Rh5AgIn4 (P4/mmm)

The starting structure is a calculated one from the Alexandria database (agm006116143).

The geometry is from r2SCAN (our DFT code, 500 eV cutoff) under symmetry constraints. Single-point runs followed with the hybrid HSE06 (our DFT code). Values from PBEsol (our DFT code) and the machine-learned potential PET-MAD-S 1.6 follow a separate relaxation.

Computing times, on virtual CPUs of a shared Intel Xeon server
Method | k-points | One run
r2SCAN (our DFT code) | 9×9×2 | 78 s on 1 CPU
r2SCAN (VASP) | 9×9×2 | not given
PBEsol (our DFT code) | 9×9×2 | 57 s on 1 CPU
r2SCAN+rVV10 (our DFT code) | 9×9×2 | 55 s on 1 CPU
HSE06 (our DFT code) | 9×9×2 | 54 s on 6 CPUs
HSE12s (our DFT code) | 9×9×2 | 72 s on 6 CPUs
PET-MAD-S 1.6 | n/a | under 1 s on 1 CPU
One run is the wall time to compute the 10-atom cell from scratch, at fixed geometry with those k-points, plus any analysis of its bands, orbitals and charges, which differs between methods.

HSE06 tends to make a metal's bands too wide and its moments too large, so a GGA is often nearer to measurement. The density of states is a broadened average over interpolated bands, and can be 20% or more from the value at the Fermi level itself.

The crystal is tetragonal (P4/mmm). Its primitive cell in fractional coordinates:
a, b, c = 3.199, 3.199, 15.898 Å; α, β, γ = 90°, 90°, 90°
Rh 0 0 0
Rh 0 0 0.1996
Rh 0 0 0.8004
Rh 0 0 0.397
Rh 0 0 0.603
Ag 0.5 0.5 0.5
In 0.5 0.5 0.1015
In 0.5 0.5 0.8985
In 0.5 0.5 0.3054
In 0.5 0.5 0.6946

Property | Method and value
Formation energy (eV/atom) | r2SCAN gives −0.369, PBEsol gives −0.296, PET-MAD-S 1.6 gives −0.366
Volume per atom (Å³) | r2SCAN gives 16.27, PBEsol gives 16.00, PET-MAD-S 1.6 gives 16.33
Bulk modulus (GPa) | PBEsol gives 174, PET-MAD-S 1.6 gives 147
Density of states at E_F (states/eV per atom) | r2SCAN gives 0.34, HSE06 gives 0.24, PBEsol gives 0.38
Shear modulus (GPa) | PBEsol gives 66, PET-MAD-S 1.6 gives 60
Debye temperature from elasticity (K) | PBEsol gives 322, PET-MAD-S 1.6 gives 306
Highest phonon at Γ (cm⁻¹) | PBEsol gives 205, PET-MAD-S 1.6 gives 202

It has no band gap in r2SCAN, and the states at the Fermi level are mainly Rh d. It has none in HSE06 or HSE12s either.

At 0 K, PBEsol finds no imaginary vibration at the zone centre.